Crystal record: TiCrNi2Sb2 (R3m)

TiCrNi2Sb2 was built from TiCrCo2Sb2 (R3m; itself made from NbCoSb by substitution) by replacing Co by Ni.

Method
The geometry is from PBEsol (VASP, 500 eV cutoff) under symmetry constraints. Single-point runs followed with r2SCAN (VASP). Values from the machine-learned potential SevenNet-l3i5 follow a separate relaxation.

Computing times, on virtual CPUs of a shared server
Method | k-points | One run
PBEsol (VASP) | 10×10×10 | 2 min on 6 CPUs
r2SCAN (VASP) | 10×10×10 | 7.3 min on 12 CPUs
SevenNet-l3i5 | n/a | under 1 s on 1 CPU
One run is the wall time to compute the 6-atom cell from scratch, at fixed geometry with those k-points, plus any analysis of its bands, orbitals and charges, which differs between methods.

The density of states is a broadened average over interpolated bands, and can be 20% or more from the value at the Fermi level itself. The spins were started parallel, and another order may lie lower.

Structure
data_TiCrNi2Sb2
_symmetry_space_group_name_H-M 'R3m'
_symmetry_Int_Tables_number 160
_cell_length_a 4.152
_cell_length_b 4.152
_cell_length_c 20.228
_cell_angle_alpha 90
_cell_angle_beta 90
_cell_angle_gamma 120
loop_
_atom_site_label
_atom_site_fract_x
_atom_site_fract_y
_atom_site_fract_z
Ti1 0 0 0.4996
Cr1 0 0 0.9999
Ni1 0 0 0.8726
Ni2 0 0 0.3786
Sb1 0 0 0.2522
Sb2 0 0 0.7471

Properties
Property | Method and value
Formation energy (eV/atom) | PBEsol gives −0.290, SevenNet-l3i5 gives −0.322
Spin moment per atom (μB) | PBEsol gives 0.65, r2SCAN gives 0.67
Volume per atom (Å³) | PBEsol gives 16.78, SevenNet-l3i5 gives 17.42
Bulk modulus (GPa) | SevenNet-l3i5 gives 126
Density of states within 0.4 eV of E_F (states/eV per atom) | PBEsol gives 0.64, r2SCAN gives 0.52

It has no band gap in PBEsol, and the states at the Fermi level are mainly Cr d, Ti d and Ni d. Local-orbital PBE in the program CP2K has no result, as it didn't converge within the allowed steps.

Stability
At 0 K, SevenNet-l3i5 finds no imaginary vibration in a supercell of 24 atoms.